Relaxed structures: TaW2Mo

Films of TaW2Mo with (110) faces were cut to different thicknesses. Each has the bulk's composition, and bare surfaces. The in-plane lattice was held at the bulk's, and all atoms relaxed.

TaW2Mo (F-43m), relaxed in r2SCAN:
{"group": "F-43m", "cell": {"a": 6.38}, "sites": [["Mo", "4d", 0.25, 0.25, 0.75], ["Ta", "4a", 0, 0, 0], ["W", "4b", 0, 0, 0.5], ["W", "4c", 0.25, 0.25, 0.25]]}

TaW2Mo (F-43m), relaxed in r2SCAN+SOC:
{"group": "F-43m", "cell": {"a": 6.382}, "sites": [["Mo", "4d", 0.25, 0.25, 0.75], ["Ta", "4a", 0, 0, 0], ["W", "4b", 0, 0, 0.5], ["W", "4c", 0.25, 0.25, 0.25]]}

The (110) surface of TaW2Mo (F-43m), 4.5 Å film, relaxed in r2SCAN:
8
Lattice="6.3805 0 0 0 4.5117 0 0 0 15.244" pbc="T T F"
Mo 1.515 0 6.548
Ta 3.21 2.256 6.453
W 4.872 0 6.583
W 6.353 2.256 6.718
W 3.163 0 8.526
W 1.682 2.256 8.661
Mo 4.706 2.256 8.696
Ta 0.02 0 8.791

The (110) surface of TaW2Mo (F-43m), 4.5 Å film, relaxed in PBEsol:
8
Lattice="6.3465 0 0 0 4.4876 0 0 0 15.244" pbc="T T F"
Ta 3.191 2.244 6.462
Mo 1.509 0 6.562
W 4.844 0 6.588
W 6.322 2.244 6.717
W 3.149 0 8.527
W 1.671 2.244 8.656
Mo 4.682 2.244 8.682
Ta 0.018 0 8.782

The (110) surface of TaW2Mo (F-43m), 6.7 Å film, relaxed in r2SCAN:
12
Lattice="6.3805 0 0 0 4.5117 0 0 0 17.4879" pbc="T T F"
Mo 1.569 0 6.531
W 4.809 0 6.549
Ta 3.194 2.256 6.483
W 6.371 2.256 6.617
Ta 0 0 8.744
W 3.199 0 8.744
W 1.619 2.256 8.744
Mo 4.77 2.256 8.744
W 4.809 0 10.939
W 6.371 2.256 10.871
Mo 1.569 0 10.957
Ta 3.194 2.256 11.005

The (110) surface of TaW2Mo (F-43m), 6.7 Å film, relaxed in PBEsol:
12
Lattice="6.3465 0 0 0 4.4876 0 0 0 17.4879" pbc="T T F"
Ta 3.176 2.244 6.498
Mo 1.564 0 6.553
W 4.783 0 6.564
W 6.337 2.244 6.624
W 3.182 0 8.744
Ta 6.345 0 8.744
W 1.608 2.244 8.744
Mo 4.743 2.244 8.744
Mo 1.564 0 10.935
W 4.783 0 10.924
W 6.337 2.244 10.863
Ta 3.176 2.244 10.99

The (110) surface of TaW2Mo (F-43m), 9.0 Å film, relaxed in r2SCAN:
16
Lattice="6.3805 0 0 0 4.5117 0 0 0 19.7319" pbc="T T F"
Mo 1.574 0 6.526
W 4.806 0 6.547
Ta 3.194 2.256 6.489
W 6.368 2.256 6.626
W 3.195 0 8.701
W 1.604 2.256 8.735
Mo 4.781 2.256 8.742
Ta 6.38 0 8.754
Mo 1.59 0 10.99
W 4.794 0 10.997
W 0.005 2.256 11.031
Ta 3.189 2.256 10.978
W 3.178 0 13.106
Ta 0.004 0 13.243
W 1.616 2.256 13.185
Mo 4.765 2.256 13.206

The (110) surface of TaW2Mo (F-43m), 9.0 Å film, relaxed in PBEsol:
16
Lattice="6.3465 0 0 0 4.4876 0 0 0 19.7319" pbc="T T F"
Ta 3.176 2.244 6.513
Mo 1.567 0 6.557
W 4.781 0 6.57
W 6.336 2.244 6.64
W 3.178 0 8.712
W 1.595 2.244 8.745
Ta 6.345 0 8.762
Mo 4.754 2.244 8.751
Mo 1.581 0 10.981
W 4.768 0 10.987
W 0.005 2.244 11.019
Ta 3.172 2.244 10.97
W 3.162 0 13.092
Ta 0.003 0 13.219
W 1.607 2.244 13.162
Mo 4.74 2.244 13.175

The (110) surface of TaW2Mo (F-43m), 11.2 Å film, relaxed in r2SCAN:
20
Lattice="6.3805 0 0 0 4.5117 0 0 0 21.9758" pbc="T T F"
Mo 1.579 0 6.514
W 4.802 0 6.537
Ta 3.194 2.256 6.473
W 6.366 2.256 6.608
Ta 0.001 0 8.747
W 3.194 0 8.711
W 1.603 2.256 8.725
Mo 4.78 2.256 8.73
Mo 1.597 0 10.988
W 4.785 0 10.988
W 0.004 2.256 10.988
Ta 3.189 2.256 10.988
Ta 0.001 0 13.229
Mo 4.78 2.256 13.246
W 3.194 0 13.264
W 1.603 2.256 13.251
W 4.802 0 15.439
W 6.366 2.256 15.367
Mo 1.579 0 15.462
Ta 3.194 2.256 15.503

The (110) surface of TaW2Mo (F-43m), 11.2 Å film, relaxed in PBEsol:
20
Lattice="6.3465 0 0 0 4.4876 0 0 0 21.9758" pbc="T T F"
Mo 1.571 0 6.55
Ta 3.176 2.244 6.503
W 4.777 0 6.566
W 6.334 2.244 6.632
W 3.177 0 8.724
W 1.595 2.244 8.74
Mo 4.754 2.244 8.744
Ta 0 0 8.76
Mo 1.588 0 10.988
W 4.759 0 10.988
W 0.003 2.244 10.988
Ta 3.173 2.244 10.988
Ta 0 0 13.216
W 1.595 2.244 13.236
Mo 4.754 2.244 13.232
W 3.177 0 13.252
W 6.334 2.244 15.344
Mo 1.571 0 15.426
W 4.777 0 15.41
Ta 3.176 2.244 15.473

The (110) surface of TaW2Mo (F-43m), 11.2 Å film, relaxed in r2SCAN+SOC:
20
Lattice="6.3817 0 0 0 4.5126 0 0 0 21.9758" pbc="T T F"
Mo 1.577 0 6.515
W 4.805 0 6.535
Ta 3.194 2.256 6.474
W 6.368 2.256 6.609
Ta 0.001 0 8.745
W 3.195 0 8.71
W 1.605 2.256 8.725
Mo 4.78 2.256 8.729
Mo 1.598 0 10.988
W 4.786 0 10.988
W 0.004 2.256 10.988
Ta 3.191 2.256 10.988
Ta 0.001 0 13.231
Mo 4.78 2.256 13.247
W 3.195 0 13.266
W 1.605 2.256 13.251
W 4.805 0 15.441
W 6.368 2.256 15.367
Mo 1.577 0 15.461
Ta 3.194 2.256 15.501
